Relaxed structures: Sn3SeTe2

Hydrostatic pressure was applied to Sn3SeTe2. The atoms and the lattice relaxed at each pressure.

Sn3SeTe2 (P-3m1), at 2 GPa, relaxed in PBEsol (VASP):
{"group": "P-3m1", "cell": {"a": 4.322, "c": 10.512}, "sites": [["Se", "1a", 0, 0, 0], ["Sn", "1b", 0, 0, 0.5], ["Sn", "2d", "1/3", "2/3", 0.8488], ["Te", "2d", "1/3", "2/3", 0.3254]]}

Sn3SeTe2 (P-3m1), at 4 GPa, relaxed in PBEsol (VASP):
{"group": "P-3m1", "cell": {"a": 4.279, "c": 10.383}, "sites": [["Se", "1a", 0, 0, 0], ["Sn", "1b", 0, 0, 0.5], ["Sn", "2d", "1/3", "2/3", 0.8492], ["Te", "2d", "1/3", "2/3", 0.3251]]}

Sn3SeTe2 (P-3m1), at 8 GPa, relaxed in PBEsol (VASP):
{"group": "P-3m1", "cell": {"a": 4.21, "c": 10.164}, "sites": [["Se", "1a", 0, 0, 0], ["Sn", "1b", 0, 0, 0.5], ["Sn", "2d", "1/3", "2/3", 0.8497], ["Te", "2d", "1/3", "2/3", 0.3247]]}
